Relaxed structures: LaPtPdAl2

Films of LaPtPdAl2 with (100) faces were cut to different thicknesses. Each has the bulk's composition, and bare surfaces. Indices refer to the conventional cell of the ordered crystal (P4/nmm). The in-plane lattice was held at the bulk's, and all atoms relaxed.

LaPtPdAl2 (P4/nmm), relaxed in PBEsol:
{"group": "P4/nmm", "origin": 2, "cell": {"a": 4.352, "c": 10.119}, "sites": [["Al", "2b", 0.25, 0.75, 0.5], ["Al", "2c", 0.25, 0.25, 0.1229], ["La", "2c", 0.25, 0.25, 0.7499], ["Pd", "2a", 0.25, 0.75, 0], ["Pt", "2c", 0.25, 0.25, 0.3682]]}

LaPtPdAl2 (P4/nmm), relaxed in r2SCAN+SOC:
{"group": "P4/nmm", "origin": 2, "cell": {"a": 4.39, "c": 10.129}, "sites": [["Al", "2b", 0.25, 0.75, 0.5], ["Al", "2c", 0.25, 0.25, 0.122], ["La", "2c", 0.25, 0.25, 0.7491], ["Pd", "2a", 0.25, 0.75, 0], ["Pt", "2c", 0.25, 0.25, 0.3683]]}

The (100) surface of LaPtPdAl2 (P4/nmm), 4.4 Å film, relaxed in r2SCAN:
10
Lattice="4.4192 0 0 0 10.0326 0 0 0 15.178" pbc="T T F"
La 0 8.168 6.001
Al 0 1.373 6.485
Pd 2.21 0.193 6.666
Al 2.21 4.241 7.075
Pt 2.21 6.656 7.311
Pt 0 3.376 7.867
Al 0 5.792 8.103
Pd 0 9.84 8.512
Al 2.21 8.66 8.693
La 2.21 1.864 9.177

The (100) surface of LaPtPdAl2 (P4/nmm), 4.4 Å film, relaxed in PBEsol:
10
Lattice="4.3507 0 0 0 10.1235 0 0 0 15.178" pbc="T T F"
La 0 8.285 6.046
Al 0 1.4 6.474
Pd 2.175 0.183 6.667
Al 2.175 4.288 7.078
Pt 2.175 6.728 7.296
Pt 0 3.396 7.882
Al 0 5.836 8.1
Pd 0 9.941 8.511
Al 2.175 8.723 8.704
La 2.175 1.839 9.132

The (100) surface of LaPtPdAl2 (P4/nmm), 4.4 Å film, relaxed in r2SCAN+SOC:
10
Lattice="4.3891 0 0 0 10.1325 0 0 0 15.178" pbc="T T F"
La 0 8.257 6.018
Al 0 1.389 6.481
Pd 2.195 0.185 6.663
Al 2.195 4.308 7.1
Pt 2.195 6.733 7.328
Pt 0 3.4 7.85
Al 0 5.824 8.078
Pd 0 9.947 8.515
Al 2.195 8.744 8.697
La 2.195 1.875 9.16

The (100) surface of LaPtPdAl2 (P4/nmm), 6.5 Å film, relaxed in r2SCAN:
15
Lattice="4.4192 0 0 0 10.0326 0 0 0 17.356" pbc="T T F"
Al 0 1.172 6.317
Pd 2.21 0.076 6.592
Pt 0 3.66 6.63
Al 2.21 4.89 6.644
La 0 7.646 6.636
La 2.21 2.39 8.678
Al 0 5.046 8.678
Pt 2.21 6.405 8.678
Al 2.21 8.878 8.678
Pd 0 10.022 8.678
Pt 0 3.66 10.726
Al 2.21 4.89 10.712
La 0 7.646 10.721
Pd 2.21 0.076 10.764
Al 0 1.172 11.039

The (100) surface of LaPtPdAl2 (P4/nmm), 6.5 Å film, relaxed in PBEsol:
15
Lattice="4.3507 0 0 0 10.1235 0 0 0 17.356" pbc="T T F"
Al 0 1.194 6.34
Pd 2.175 0.065 6.612
Al 2.175 4.937 6.646
Pt 0 3.674 6.657
La 0 7.715 6.677
La 2.175 2.434 8.678
Al 0 5.097 8.678
Pt 2.175 6.476 8.678
Al 2.175 8.95 8.678
Pd 0 10.115 8.678
Pd 2.175 0.065 10.744
Pt 0 3.674 10.699
Al 2.175 4.937 10.71
La 0 7.715 10.679
Al 0 1.194 11.016

The (100) surface of LaPtPdAl2 (P4/nmm), 6.5 Å film, relaxed in r2SCAN+SOC:
15
Lattice="4.3891 0 0 0 10.1325 0 0 0 17.356" pbc="T T F"
Al 0 1.198 6.323
Pd 2.195 0.076 6.6
Pt 0 3.69 6.639
La 0 7.71 6.645
Al 2.195 4.937 6.656
La 2.195 2.424 8.678
Al 0 5.094 8.678
Pt 2.195 6.482 8.678
Al 2.195 8.962 8.678
Pd 0 10.119 8.678
Pt 0 3.69 10.717
Al 2.195 4.937 10.7
La 0 7.71 10.711
Pd 2.195 0.076 10.756
Al 0 1.198 11.033

The (100) surface of LaPtPdAl2 (P4/nmm), 8.7 Å film, relaxed in r2SCAN:
20
Lattice="4.4192 0 0 0 10.0326 0 0 0 19.534" pbc="T T F"
Al 0 1.251 6.291
Pd 2.21 0.15 6.633
Pt 0 3.716 6.634
Al 2.21 4.905 6.557
La 0 7.606 6.694
Pd 0 0.007 8.557
La 2.21 2.447 8.625
Pt 2.21 6.384 8.565
Al 2.21 8.876 8.73
Al 0 5.01 8.8
Al 2.21 5.023 10.735
Al 0 1.156 10.804
La 0 7.586 10.909
Pt 0 3.649 10.969
Pd 2.21 10.026 10.978
La 2.21 2.427 12.841
Pt 2.21 6.317 12.9
Pd 0 9.882 12.901
Al 0 5.128 12.977
Al 2.21 8.782 13.243

The (100) surface of LaPtPdAl2 (P4/nmm), 8.7 Å film, relaxed in PBEsol:
20
Lattice="4.3507 0 0 0 10.1235 0 0 0 19.534" pbc="T T F"
Al 0 1.251 6.333
Al 2.175 4.955 6.566
Pd 2.175 0.099 6.692
Pt 0 3.721 6.654
La 0 7.672 6.751
La 2.175 2.486 8.599
Pt 2.175 6.432 8.581
Pd 0 10.105 8.584
Al 0 5.053 8.797
Al 2.175 8.913 8.783
Al 2.175 5.071 10.737
Al 0 1.21 10.751
Pd 2.175 0.019 10.95
La 0 7.638 10.935
Pt 0 3.691 10.953
La 2.175 2.451 12.783
Pd 0 10.025 12.842
Pt 2.175 6.402 12.88
Al 0 5.168 12.968
Al 2.175 8.872 13.201

The (100) surface of LaPtPdAl2 (P4/nmm), 8.7 Å film, relaxed in r2SCAN+SOC:
20
Lattice="4.3891 0 0 0 10.1325 0 0 0 19.534" pbc="T T F"
Al 0 1.264 6.32
Pt 0 3.741 6.638
Al 2.195 4.958 6.576
Pd 2.195 0.125 6.655
La 0 7.663 6.701
La 2.195 2.487 8.615
Pt 2.195 6.448 8.584
Pd 0 10.122 8.581
Al 2.195 8.942 8.744
Al 0 5.062 8.79
Al 2.195 5.07 10.744
Al 0 1.191 10.791
La 0 7.645 10.919
Pd 2.195 0.01 10.953
Pt 0 3.684 10.95
La 2.195 2.47 12.833
Pt 2.195 6.391 12.896
Pd 0 10.008 12.879
Al 0 5.174 12.958
Al 2.195 8.869 13.214
